BaSrNiO3 (C2/c)

The starting structure is that of Ba2ZnO3 (C2/c), with Zn replaced by Ni, and the Ba on one of its sites replaced by Sr.

VASP relaxed the atoms and the lattice in PBE+U, with PBE PAW potentials (O, Ni_pv, Sr_sv, Ba_sv_GW), a 520 eV cutoff, Gaussian smearing of 0.05 eV, U = 6.2 eV on Ni d and 5×5×2 k-points along the computed cell's own vectors. r2SCAN was run once at that geometry, with no U, from the same starting spins. The spins are collinear and spin–orbit coupling is left out, so no moment has an orbital part. An atom's moment is the part within a sphere round it, so the atoms' moments needn't add up to the cell's. In a test, such moments on V to Ni lay typically 0.2 to 0.4 μB from measured ordered moments. In a test, a search of spin orders like the one below ended with antiparallel spins for three in four known antiferromagnets, and with parallel ones for seven in eight ferromagnets.

Computing times, on virtual CPUs of a shared Intel Xeon server
Method | k-points | Work | Runs | Total CPU time
PBE+U (VASP) | 5×5×2 | 1 cell of 24 atoms, relaxed | 7 | 30 h
r2SCAN (VASP) | 5×5×2 | 1 cell of 24 atoms, fixed geometry | 1 | 2.8 h
A total includes any relaxation, mostly from another method's geometry, and further runs for band edges, spin states, other properties or references, whose cells and meshes can differ.

The PBE+U formation energy is against the pure elements, each relaxed by the same method but with no U on Ni. It includes the fitted corrections of Wang et al. (2021) that the Materials Project uses: −0.687 eV for each O and −2.541 eV for each Ni. In a test on known compounds, such values lay typically 0.05 eV per atom from measured enthalpies, and over 0.18 in one case of ten. It doesn't show whether the crystal is stable against other compounds.

The crystal is monoclinic (C2/c). Its 24-atom cell in JSON:
{"lattice_angstrom": [[2.8532, -5.6582, -0.0368], [2.8532, 5.6582, -0.0368], [-0.8667, 0.0, 12.2434]], "species": ["O", "O", "O", "O", "O", "O", "O", "O", "O", "O", "O", "O", "Ni", "Ni", "Ni", "Ni", "Sr", "Sr", "Sr", "Sr", "Ba", "Ba", "Ba", "Ba"], "fractional": [[0.6538, 0.8634, 0.9634], [0.1366, 0.3462, 0.5366], [0.3462, 0.1366, 0.0366], [0.8634, 0.6538, 0.4634], [0.0337, 0.9663, 0.75], [0.9663, 0.0337, 0.25], [0.3914, 0.6086, 0.75], [0.5033, 0.8471, 0.3625], [0.8471, 0.5033, 0.8625], [0.4967, 0.1529, 0.6375], [0.1529, 0.4967, 0.1375], [0.6086, 0.3914, 0.25], [0.2739, 0.2725, 0.6667], [0.7261, 0.7275, 0.3333], [0.7275, 0.7261, 0.8333], [0.2725, 0.2739, 0.1667], [0.5596, 0.9695, 0.1516], [0.9695, 0.5596, 0.6516], [0.4404, 0.0305, 0.8484], [0.0305, 0.4404, 0.3484], [0.138, 0.3485, 0.9272], [0.6515, 0.862, 0.5728], [0.862, 0.6515, 0.0728], [0.3485, 0.138, 0.4272]]}

Spin moments in μB, in the same order of atoms:
PBE+U: −0.05 0.05 0.05 −0.05 0.00 0.00 0.00 −0.04 −0.04 0.04 0.04 0.00 1.70 −1.70 −1.70 1.70 0.00 0.00 0.00 0.00 0.00 0.00 0.00 0.00
r2SCAN: −0.08 0.08 0.08 −0.08 0.00 0.00 0.00 −0.06 −0.06 0.06 0.06 0.00 1.52 −1.52 −1.52 1.52 0.00 0.00 0.00 0.00 0.00 0.00 0.00 0.00

Property | Method and value
Net spin moment of the 24-atom cell | PBE+U gives 0.00 μB, r2SCAN gives 0.00 μB
Formation energy | PBE+U gives −2.328 eV/atom
Volume | PBE+U gives 16.46 Å³ per atom

In PBE+U the state given has antiparallel spins that cancel, and a gap at the computed k-points. Its spins started with sizes of 3 μB on Ni. The crystal was first relaxed from a start with parallel spins, and two other patterns of signs were then tried at that geometry. The lower lay 28 meV per atom of Ni below the first state, so it was relaxed in its turn and is the one given. The first had parallel spins, with a net moment of 8.00 μB for this cell. An order that wasn't tried may lie lower. The relaxation kept the symmetry of the atoms and their starting spins. Any distortions of under 0.02 Å were then averaged out.